Relaxed structures: TiVO3

In TiVO3, one Ti atom in 8 was replaced by Co, Zr or Sn. All runs used one cell of 40 atoms, in which the atoms and the lattice relaxed.

TiVO3 (R-3), spin-polarized, relaxed in r2SCAN+rVV10:
{"group": "R-3", "cell": {"a": 5.042, "c": 13.915}, "sites": [["O", "18f", 0.0123, 0.6964, 0.2528], ["Ti", "6c", 0, 0, 0.3522], ["V", "6c", 0, 0, 0.1551]]}

TiVO3 (R-3), spin-polarized, relaxed in HSE06:
{"group": "R-3", "cell": {"a": 5.055, "c": 14.108}, "sites": [["O", "18f", 0.0155, 0.3694, 0.4216], ["Ti", "6c", 0, 0, 0.1464], ["V", "6c", 0, 0, 0.3459]]}

TiVO3 (R-3), spin-polarized, relaxed in LC-ωPBE:
{"group": "R-3", "cell": {"a": 5.055, "c": 14.217}, "sites": [["O", "18f", 0.0148, 0.3729, 0.4226], ["Ti", "6c", 0, 0, 0.1447], ["V", "6c", 0, 0, 0.3469]]}

Co substituting for Ti in TiVO3 (R-3), 1 in 8, spin-polarized, relaxed in r2SCAN:
{"group": "R3", "cell": {"a": 10.044, "c": 14.007}, "sites": [["Co", "3a", 0, 0, 0.4041], ["O", "9b", 0.0005, 0.161, 0.5066], ["O", "9b", 0.0048, 0.6568, 0.4965], ["O", "9b", 0.0054, 0.1806, 0.8277], ["O", "9b", 0.0139, 0.8297, 0.3351], ["O", "9b", 0.0157, 0.3346, 0.3362], ["O", "9b", 0.16, 0.1505, 0.0016], ["O", "9b", 0.1626, 0.6739, 0.3339], ["O", "9b", 0.1723, 0.4923, 0.8297], ["Ti", "3a", 0, 0, 0.0994], ["Ti", "9b", 0.0042, 0.4992, 0.398], ["Ti", "9b", 0.0173, 0.5098, 0.1017], ["V", "3a", 0, 0, 0.5958], ["V", "3a", 0, 0, 0.9023], ["V", "9b", 0.0013, 0.5009, 0.5935], ["V", "9b", 0.0047, 0.5061, 0.9056]]}

Co substituting for Ti in TiVO3 (R-3), 1 in 8, spin-polarized, relaxed in PBEsol (doubtful):
{"group": "R3", "cell": {"a": 9.832, "c": 14.057}, "sites": [["Co", "3a", 0, 0, 0.4099], ["O", "9b", 0.0026, 0.3464, 0.0017], ["O", "9b", 0.0031, 0.6564, 0.4977], ["O", "9b", 0.0034, 0.1769, 0.8302], ["O", "9b", 0.1598, 0.1553, 0.9982], ["O", "9b", 0.1616, 0.6671, 0.0013], ["O", "9b", 0.1621, 0.0044, 0.507], ["O", "9b", 0.1633, 0.6788, 0.3342], ["O", "9b", 0.1705, 0.4921, 0.8305], ["Ti", "3a", 0, 0, 0.0941], ["Ti", "9b", 0.0056, 0.5, 0.4008], ["Ti", "9b", 0.0227, 0.5133, 0.0976], ["V", "3a", 0, 0, 0.596], ["V", "3a", 0, 0, 0.9034], ["V", "9b", 0.0084, 0.5079, 0.9087], ["V", "9b", 0.1668, 0.8312, 0.9242]]}

Co substituting for Ti in TiVO3 (R-3), 1 in 8, spin-polarized, relaxed in r2SCAN+rVV10:
{"group": "R3", "cell": {"a": 10.018, "c": 13.969}, "sites": [["Co", "3a", 0, 0, 0.4045], ["O", "9b", 0.0044, 0.6564, 0.4965], ["O", "9b", 0.0051, 0.1801, 0.8279], ["O", "9b", 0.0131, 0.8297, 0.3351], ["O", "9b", 0.0155, 0.3342, 0.3362], ["O", "9b", 0.16, 0.1507, 0.0014], ["O", "9b", 0.1611, 0.0001, 0.5067], ["O", "9b", 0.1628, 0.6742, 0.3339], ["O", "9b", 0.1719, 0.4923, 0.8297], ["Ti", "3a", 0, 0, 0.0992], ["Ti", "9b", 0.0042, 0.4991, 0.3981], ["Ti", "9b", 0.0174, 0.51, 0.1016], ["V", "3a", 0, 0, 0.5957], ["V", "3a", 0, 0, 0.9022], ["V", "9b", 0.0013, 0.5007, 0.5935], ["V", "9b", 0.005, 0.5063, 0.9056]]}

Zr substituting for Ti in TiVO3 (R-3), 1 in 8, spin-polarized, relaxed in r2SCAN:
{"group": "R3", "cell": {"a": 10.185, "c": 13.989}, "sites": [["O", "9b", 0.0065, 0.8273, 0.33], ["O", "9b", 0.0068, 0.3492, 0.9965], ["O", "9b", 0.0075, 0.8501, 0.9967], ["O", "9b", 0.0153, 0.1751, 0.8351], ["O", "9b", 0.0166, 0.6768, 0.8363], ["O", "9b", 0.1607, 0.6826, 0.332], ["O", "9b", 0.1622, 0.4863, 0.8364], ["O", "9b", 0.1639, 0.0137, 0.5019], ["Ti", "3a", 0, 0, 0.8966], ["Ti", "9b", 0.0014, 0.4997, 0.6027], ["Ti", "9b", 0.0072, 0.5058, 0.8972], ["V", "3a", 0, 0, 0.094], ["V", "3a", 0, 0, 0.4033], ["V", "9b", 0.0046, 0.5017, 0.0956], ["V", "9b", 0.1681, 0.337, 0.739], ["Zr", "3a", 0, 0, 0.6079]]}

Zr substituting for Ti in TiVO3 (R-3), 1 in 8, spin-polarized, relaxed in PBEsol:
{"group": "R3", "cell": {"a": 10.034, "c": 13.929}, "sites": [["O", "9b", 0.0036, 0.3469, 0.2482], ["O", "9b", 0.004, 0.847, 0.248], ["O", "9b", 0.0064, 0.8305, 0.5824], ["O", "9b", 0.0122, 0.176, 0.083], ["O", "9b", 0.0132, 0.677, 0.0846], ["O", "9b", 0.1574, 0.6795, 0.5837], ["O", "9b", 0.1635, 0.0108, 0.7505], ["O", "9b", 0.1659, 0.4896, 0.0846], ["Ti", "3a", 0, 0, 0.149], ["Ti", "9b", 0.0017, 0.4998, 0.8491], ["Ti", "9b", 0.0085, 0.5064, 0.1505], ["V", "3a", 0, 0, 0.3411], ["V", "3a", 0, 0, 0.6563], ["V", "9b", 0.0062, 0.5021, 0.3436], ["V", "9b", 0.1681, 0.3379, 0.9909], ["Zr", "3a", 0, 0, 0.8562]]}

Zr substituting for Ti in TiVO3 (R-3), 1 in 8, spin-polarized, relaxed in r2SCAN+rVV10:
{"group": "R3", "cell": {"a": 10.163, "c": 13.937}, "sites": [["O", "9b", 0.0062, 0.6564, 0.4972], ["O", "9b", 0.0093, 0.18, 0.8304], ["O", "9b", 0.0135, 0.1639, 0.4982], ["O", "9b", 0.0156, 0.8268, 0.3346], ["O", "9b", 0.0156, 0.3398, 0.3368], ["O", "9b", 0.1573, 0.1502, 0.0032], ["O", "9b", 0.1609, 0.6731, 0.3365], ["O", "9b", 0.1733, 0.4916, 0.8317], ["Ti", "3a", 0, 0, 0.1032], ["Ti", "9b", 0.1665, 0.3347, 0.7309], ["Ti", "9b", 0.1681, 0.8275, 0.4359], ["V", "3a", 0, 0, 0.5964], ["V", "3a", 0, 0, 0.9059], ["V", "9b", 0.0037, 0.5013, 0.5945], ["V", "9b", 0.1685, 0.338, 0.2375], ["Zr", "3a", 0, 0, 0.3919]]}

Zr substituting for Ti in TiVO3 (R-3), 1 in 8, spin-polarized, relaxed in HSE06:
{"group": "R3", "cell": {"a": 10.191, "c": 14.128}, "sites": [["O", "9b", 0.0051, 0.8241, 0.3278], ["O", "9b", 0.0078, 0.3226, 0.328], ["O", "9b", 0.0117, 0.8531, 0.9947], ["O", "9b", 0.0181, 0.1739, 0.8374], ["O", "9b", 0.0199, 0.6761, 0.8381], ["O", "9b", 0.1583, 0.4832, 0.8385], ["O", "9b", 0.1639, 0.6863, 0.3303], ["O", "9b", 0.1655, 0.0175, 0.5035], ["Ti", "3a", 0, 0, 0.8957], ["Ti", "9b", 0.0011, 0.4992, 0.6039], ["Ti", "9b", 0.0065, 0.5059, 0.8962], ["V", "3a", 0, 0, 0.0954], ["V", "3a", 0, 0, 0.4028], ["V", "9b", 0.0044, 0.5019, 0.0966], ["V", "9b", 0.1682, 0.3366, 0.7378], ["Zr", "3a", 0, 0, 0.6076]]}

Zr substituting for Ti in TiVO3 (R-3), 1 in 8, spin-polarized, relaxed in LC-ωPBE:
{"group": "R3", "cell": {"a": 10.192, "c": 14.224}, "sites": [["O", "9b", 0.0079, 0.1852, 0.8271], ["O", "9b", 0.009, 0.6884, 0.8277], ["O", "9b", 0.0196, 0.1662, 0.4957], ["O", "9b", 0.02, 0.3462, 0.3394], ["O", "9b", 0.0218, 0.8323, 0.3372], ["O", "9b", 0.1556, 0.6709, 0.3399], ["O", "9b", 0.1592, 0.1451, 0.0062], ["O", "9b", 0.1734, 0.0196, 0.1616], ["Ti", "3a", 0, 0, 0.1058], ["Ti", "9b", 0.1654, 0.3343, 0.7278], ["Ti", "9b", 0.1667, 0.8268, 0.4383], ["V", "3a", 0, 0, 0.598], ["V", "3a", 0, 0, 0.9034], ["V", "9b", 0.0032, 0.5016, 0.5968], ["V", "9b", 0.1687, 0.3375, 0.2357], ["Zr", "3a", 0, 0, 0.3924]]}

Sn substituting for Ti in TiVO3 (R-3), 1 in 8, spin-polarized, relaxed in r2SCAN:
{"group": "R3", "cell": {"a": 10.172, "c": 14.001}, "sites": [["O", "9b", 0.0069, 0.8498, 0.2468], ["O", "9b", 0.0072, 0.3496, 0.2469], ["O", "9b", 0.0075, 0.826, 0.5798], ["O", "9b", 0.0154, 0.1755, 0.0857], ["O", "9b", 0.0167, 0.6772, 0.0862], ["O", "9b", 0.1614, 0.4867, 0.0863], ["O", "9b", 0.162, 0.0115, 0.753], ["O", "9b", 0.1622, 0.6796, 0.5818], ["Sn", "3a", 0, 0, 0.8538], ["Ti", "3a", 0, 0, 0.1469], ["Ti", "9b", 0.0025, 0.4998, 0.8522], ["Ti", "9b", 0.0085, 0.5073, 0.1479], ["V", "3a", 0, 0, 0.3438], ["V", "3a", 0, 0, 0.6509], ["V", "9b", 0.0016, 0.5002, 0.3457], ["V", "9b", 0.1676, 0.3367, 0.9891]]}

Sn substituting for Ti in TiVO3 (R-3), 1 in 8, spin-polarized, relaxed in PBEsol:
{"group": "R3", "cell": {"a": 10.031, "c": 13.943}, "sites": [["O", "9b", 0.0031, 0.3471, 0.2483], ["O", "9b", 0.0041, 0.8472, 0.2483], ["O", "9b", 0.0072, 0.83, 0.5822], ["O", "9b", 0.0126, 0.1764, 0.0833], ["O", "9b", 0.0127, 0.6777, 0.0847], ["O", "9b", 0.157, 0.6759, 0.5836], ["O", "9b", 0.1624, 0.0098, 0.751], ["O", "9b", 0.1648, 0.4897, 0.0845], ["Sn", "3a", 0, 0, 0.8546], ["Ti", "3a", 0, 0, 0.1496], ["Ti", "9b", 0.0025, 0.4994, 0.8489], ["Ti", "9b", 0.0108, 0.5087, 0.1508], ["V", "3a", 0, 0, 0.3408], ["V", "3a", 0, 0, 0.6532], ["V", "9b", 0.0026, 0.5, 0.3438], ["V", "9b", 0.168, 0.3387, 0.9912]]}

Sn substituting for Ti in TiVO3 (R-3), 1 in 8, spin-polarized, relaxed in r2SCAN+rVV10:
{"group": "R3", "cell": {"a": 10.15, "c": 13.951}, "sites": [["O", "9b", 0.0058, 0.6561, 0.4973], ["O", "9b", 0.0081, 0.1796, 0.8305], ["O", "9b", 0.0113, 0.162, 0.4972], ["O", "9b", 0.0125, 0.8285, 0.3348], ["O", "9b", 0.016, 0.34, 0.3364], ["O", "9b", 0.1571, 0.1505, 0.0031], ["O", "9b", 0.1595, 0.6741, 0.3366], ["O", "9b", 0.173, 0.4911, 0.8311], ["Sn", "3a", 0, 0, 0.396], ["Ti", "3a", 0, 0, 0.103], ["Ti", "9b", 0.1665, 0.3358, 0.7313], ["Ti", "9b", 0.168, 0.8261, 0.4352], ["V", "3a", 0, 0, 0.5991], ["V", "3a", 0, 0, 0.9061], ["V", "9b", 0.0035, 0.5008, 0.5943], ["V", "9b", 0.167, 0.335, 0.2374]]}

Sn substituting for Ti in TiVO3 (R-3), 1 in 8, spin-polarized, relaxed in HSE06:
{"group": "R3", "cell": {"a": 10.174, "c": 14.144}, "sites": [["O", "9b", 0.0072, 0.183, 0.8282], ["O", "9b", 0.0097, 0.6868, 0.8288], ["O", "9b", 0.0146, 0.1633, 0.4954], ["O", "9b", 0.0166, 0.8315, 0.3364], ["O", "9b", 0.0189, 0.3446, 0.3383], ["O", "9b", 0.1561, 0.673, 0.3392], ["O", "9b", 0.1583, 0.1471, 0.0053], ["O", "9b", 0.1745, 0.0183, 0.1619], ["Sn", "3a", 0, 0, 0.3961], ["Ti", "3a", 0, 0, 0.1043], ["Ti", "9b", 0.1659, 0.3355, 0.7297], ["Ti", "9b", 0.1668, 0.8263, 0.4366], ["V", "3a", 0, 0, 0.5989], ["V", "3a", 0, 0, 0.9048], ["V", "9b", 0.0029, 0.501, 0.5954], ["V", "9b", 0.1673, 0.3351, 0.2367]]}

Sn substituting for Ti in TiVO3 (R-3), 1 in 8, spin-polarized, relaxed in LC-ωPBE:
{"group": "R3", "cell": {"a": 10.168, "c": 14.245}, "sites": [["O", "9b", 0.0058, 0.8211, 0.3263], ["O", "9b", 0.0068, 0.3197, 0.3277], ["O", "9b", 0.0136, 0.8547, 0.9938], ["O", "9b", 0.02, 0.174, 0.8393], ["O", "9b", 0.0218, 0.6756, 0.8387], ["O", "9b", 0.155, 0.4816, 0.8395], ["O", "9b", 0.1633, 0.016, 0.5055], ["O", "9b", 0.1673, 0.6858, 0.3293], ["Sn", "3a", 0, 0, 0.6037], ["Ti", "3a", 0, 0, 0.8943], ["Ti", "9b", 0.0021, 0.4988, 0.6053], ["Ti", "9b", 0.0067, 0.5072, 0.8955], ["V", "3a", 0, 0, 0.0965], ["V", "3a", 0, 0, 0.4009], ["V", "9b", 0.0016, 0.5008, 0.0975], ["V", "9b", 0.1677, 0.3358, 0.7365]]}
